Hg2MgBe2Se3Te2 (Cm)

This crystal was derived from Hg2Zn3Se3Te2 (Cm; itself made from ZnSe by substitution) by replacing Zn by Be, then replacing 33.3% of the Be by Mg in an ordered pattern.

VASP relaxed the cell in r2SCAN, with PBE PAW potentials (Be, Mg, Se, Te, Hg), a 450 eV cutoff, Gaussian smearing of 0.02 eV. That geometry also served for the hybrid HSE06 (VASP). A copy was also relaxed with PBEsol (VASP).

Computing times, on virtual CPUs of a shared Intel Xeon server
Method | k-points | One run
r2SCAN (VASP) | 7×7×7 | 2.7 min on 8 CPUs
PBEsol (VASP) | 7×7×7 | 4 min on 2 CPUs
rSCAN (VASP) | 7×7×7 | 3.1 min on 8 CPUs
mTASK (VASP) | 7×7×7 | 8.2 min on 2 CPUs
M06-2X (VASP) | 4×4×4 | 8.1 min on 16 CPUs
HSE06 (VASP) | 4×4×4 | 6.2 min on 16 CPUs
One run is the wall time to compute the 10-atom cell from scratch, at fixed geometry with those k-points, plus any analysis of its bands, orbitals and charges, which differs between methods.

Spin-orbit coupling is left out of the properties listed below, though the crystal holds Hg and Te. Optical values are for the mean permittivity over polarisations, from direct transitions, broadened by 0.1 eV or more, and lack excitons, local fields and phonons. They have a k-mesh of their own (10×10×10), which can leave them a few per cent off. For HSE06 they come from the transitions of r2SCAN, all moved by the difference between the direct gaps, which can jump by a few tenths of an eV where that gap changes its k-point or its bands. The onset of absorption is not the band gap. In tests on known crystals, it was typically 23% too low in PBEsol and 8% too low in r2SCAN, but 9% too high with the hybrid HSE06.

Band gap (eV): r2SCAN gives 0.82, HSE06 gives 1.22, PBEsol gives 0.41
Formation energy (eV/atom): r2SCAN gives −0.545, PBEsol gives −0.432
Volume per atom (Å³): r2SCAN gives 25.67, PBEsol gives 25.10
Onset of strong absorption (10 per μm), in eV: r2SCAN gives 2.32, HSE06 gives 2.65, PBEsol gives 2.02

In r2SCAN the gap is indirect; the valence edge is mainly Te p. M06-2X typically makes a semiconductor's gap 2.3 eV too wide. The hybrid M06-2X in the program VASP disagrees on the band gap, giving 3.58 eV.

At 0 K, PBEsol finds no imaginary vibration at the zone centre. Its r2SCAN energy of mixing from Hg2Be3Se3Te2 and Hg2Mg3Se3Te2 in the Cm structure is +38 meV/atom.

The crystal is monoclinic (Cm). Its primitive cell in POSCAR format:
Hg2MgBe2Se3Te2
1.0
-4.1197 0 0
2.0599 7.031 0.022
2.0599 2.0239 -8.8557
Mg Be Se Te Hg
1 2 3 2 2
Direct
0.9868 0.973 0.0006
0.211 0.6043 0.8176
0.7995 0.4218 0.1771
0.7877 0.6272 0.9482
0.2104 0.8212 0.5995
0.377 0.4575 0.2964
0.0194 0.2836 0.7553
0.6199 0.0746 0.1653
0.3911 0.2169 0.5653
0.5973 0.7699 0.4246